Relaxed structures: Mo2SeTe3

The amount of Sb in Mo2SeTe3 was varied, by putting it in place of one Te atom (site 2 of 3) in cells of 24 and 12 atoms. In each cell the atoms and the lattice relaxed.

Mo2SeTe3 (P3m1), relaxed in rVV10:
{"group": "P3m1", "cell": {"a": 3.537, "c": 13.946}, "sites": [["Mo", "1a", 0, 0, 0.745], ["Mo", "1c", "2/3", "1/3", 0.2611], ["Se", "1a", 0, 0, 0.3767], ["Te", "1a", 0, 0, 0.1276], ["Te", "1c", "2/3", "1/3", 0.6123], ["Te", "1c", "2/3", "1/3", 0.8773]]}

Sb substituting for Te (site 2 of 3) in Mo2SeTe3 (P3m1), 8.33% Sb, relaxed in rVV10:
{"group": "P3m1", "cell": {"a": 7.099, "c": 13.751}, "sites": [["Mo", "1a", 0, 0, 0.7436], ["Mo", "1b", "1/3", "2/3", 0.2633], ["Mo", "3d", 0.3333, 0.1666, 0.2646], ["Mo", "3d", 0.5001, 0.0002, 0.7433], ["Sb", "1a", 0, 0, 0.1237], ["Se", "1a", 0, 0, 0.3771], ["Se", "3d", 0.0016, 0.5008, 0.378], ["Te", "1b", "1/3", "2/3", 0.6099], ["Te", "1b", "1/3", "2/3", 0.8773], ["Te", "3d", 0.3331, 0.1666, 0.6098], ["Te", "3d", 0.3333, 0.1667, 0.8776], ["Te", "3d", 0.5004, 0.0009, 0.1283]]}

Sb substituting for Te (site 2 of 3) in Mo2SeTe3 (P3m1), 16.7% Sb, relaxed in rVV10:
12
Lattice="3.5285 0 0 -1.7643 3.0558 0 0 0 27.5906" pbc="T T T"
Sb 0 0 1.62
Mo 1.764 1.019 3.603
Se 0 0 5.162
Te 1.764 1.019 8.363
Mo 0 0 10.213
Te 1.764 1.019 12.063
Te 0 0 15.554
Mo 1.764 1.019 17.42
Se 0 0 19.034
Te 1.764 1.019 22.319
Mo 0 0 24.173
Te 1.764 1.019 26.018
